Mo3Cu2Al3 (P3m1)

This crystal was derived from Ta3Cu2Al3 (P3m1; itself made from IrAl3 by substitution) by replacing Ta by Mo.

Method
r2SCAN: meta-GGA DFT (our DFT code), gave the structure
PBEsol: plane-wave DFT (our DFT code), relaxed for itself

Computing times, on virtual CPUs of a shared AMD EPYC server
Method | k-points | One run
r2SCAN (our DFT code) | 10×10×5 | 74 s on 1 CPU
PBEsol (our DFT code) | 10×10×5 | 44 s on 1 CPU
revTPSS (VASP) | 10×10×5 | not given
HSE06 (our DFT code) | 8×8×4 | 75 s on 4 CPUs
One run is the wall time to compute the 8-atom cell from scratch, at fixed geometry with those k-points, plus any analysis of its bands, orbitals and charges, which differs between methods.

The resistivity is only the part that phonons cause in a perfect, ordered crystal, by the Boltzmann equation with harmonic phonons and no thermal expansion. In tests, half of 74 compounds measured 1.1 to 2 times r2SCAN's value, or 1.2 to 2.1 times PBEsol's, in part from their defects. A quarter measured more, carbides often several times as much, and a few about a third less than was computed. With a mean free path under about 3 nm a real metal's resistivity begins to saturate. That is left out, and may be why PBEsol puts titanium's and vanadium's about 25% high. Vanadium's is 60% high in r2SCAN, which makes its coupling too strong. The mean over directions is the inverse of the mean conductivity, and is near a polycrystal's value.

Structure
The crystal is trigonal (P3m1). Its primitive cell in fractional coordinates:
a, b, c = 4.267, 4.267, 7.778 Å; α, β, γ = 90°, 90°, 120°
Al 0 0 0.317
Al 0.6667 0.3333 0.0983
Al 0.3333 0.6667 0.9059
Cu 0.3333 0.6667 0.2209
Cu 0.6667 0.3333 0.7881
Mo 0 0 0.6709
Mo 0.3333 0.6667 0.5587
Mo 0.6667 0.3333 0.4402

Properties
Formation energy (eV/atom): r2SCAN gives 0.037, PBEsol gives 0.049
Volume per atom (Å³): r2SCAN gives 15.33, PBEsol gives 15.13
Resistivity from phonons at 300 K (mean over directions), in μΩ cm: r2SCAN gives 81.7, PBEsol gives 83.6
Bulk modulus (GPa): PBEsol gives 151

It has no band gap in r2SCAN, and the states at the Fermi level are mainly Mo d. It has none in HSE06 either. The force field EAM disagrees on the volume per atom, giving 16.58 Å³.

Stability
At 0 K, r2SCAN finds no imaginary vibration in a supercell of 256 atoms. In r2SCAN it is unstable against its elements.